Relaxed structures: Li2CrF6

Films of Li2CrF6 with (100) faces were cut to different thicknesses. Each has the bulk's composition, and bare surfaces. The in-plane lattice was held at the bulk's, and all atoms relaxed.

The (100) surface of Li2CrF6 (P42/mnm), 4.6 Å film, spin-polarized, relaxed in PBEsol (Quantum ESPRESSO):
18
Lattice="4.5785 0 0 0 8.8394 0 0 0 17.2868" pbc="T T F"
F 0.916 4.42 6.481
F 0.827 1.237 6.72
F 0.827 7.603 6.72
Li 0.354 2.997 7.228
Li 0.354 5.842 7.228
Cr 0.08 0 7.774
F 3.416 4.42 8.148
F 3.481 1.295 8.245
F 3.481 7.544 8.245
F 1.192 3.125 9.041
F 1.192 5.715 9.041
F 1.127 0 9.139
Cr 2.369 4.42 9.513
Li 2.643 1.422 10.058
Li 2.643 7.417 10.058
F 3.116 3.183 10.567
F 3.116 5.656 10.567
F 3.205 0 10.805

The (100) surface of Li2CrF6 (P42/mnm), 6.9 Å film, spin-polarized, relaxed in PBEsol (Quantum ESPRESSO):
27
Lattice="4.5785 0 0 0 8.8394 0 0 0 19.5725" pbc="T T F"
F 0.711 4.42 6.449
F 0.811 1.299 6.607
F 0.811 7.541 6.607
Li 0.235 3.051 7.348
Li 0.235 5.789 7.348
Cr 0.05 0 7.54
F 3.521 1.275 8.215
F 3.521 7.564 8.215
F 3.417 4.42 8.407
F 1.203 0 8.903
F 1.328 3.066 8.99
F 1.328 5.774 8.99
Li 2.289 1.51 9.786
Cr 2.289 4.42 9.786
Li 2.289 7.33 9.786
F 3.251 3.066 10.582
F 3.251 5.774 10.582
F 3.375 0 10.669
F 1.162 4.42 11.166
F 1.058 1.275 11.357
F 1.058 7.564 11.357
Cr 4.528 0 12.033
Li 4.344 3.051 12.224
Li 4.344 5.789 12.224
F 3.767 1.299 12.966
F 3.767 7.541 12.966
F 3.868 4.42 13.124

The (100) surface of Li2CrF6 (P42/mnm), 9.1 Å film, spin-polarized, relaxed in PBEsol (Quantum ESPRESSO):
36
Lattice="4.5785 0 0 0 8.8394 0 0 0 21.8583" pbc="T T F"
F 0.711 4.42 6.419
F 0.811 1.294 6.586
F 0.811 7.545 6.586
Li 0.265 3.044 7.322
Li 0.265 5.795 7.322
Cr 0.082 0 7.552
F 3.563 1.271 8.241
F 3.563 7.568 8.241
F 3.466 4.42 8.411
F 1.26 0 8.876
F 1.36 3.058 8.952
F 1.36 5.781 8.952
Cr 2.301 4.42 9.748
Li 2.342 1.479 9.84
Li 2.342 7.361 9.84
F 3.233 3.079 10.604
F 3.233 5.76 10.604
F 3.37 0 10.739
F 1.081 4.42 11.12
F 0.944 1.341 11.254
F 0.944 7.499 11.254
Li 0.052 2.941 12.018
Li 0.052 5.898 12.018
Cr 0.012 0 12.111
F 3.649 1.362 12.906
F 3.649 7.478 12.906
F 3.549 4.42 12.982
F 1.177 0 13.448
F 1.274 3.148 13.617
F 1.274 5.691 13.617
Cr 2.371 4.42 14.307
Li 2.554 1.375 14.536
Li 2.554 7.464 14.536
F 3.1 3.125 15.272
F 3.1 5.714 15.272
F 3 0 15.439
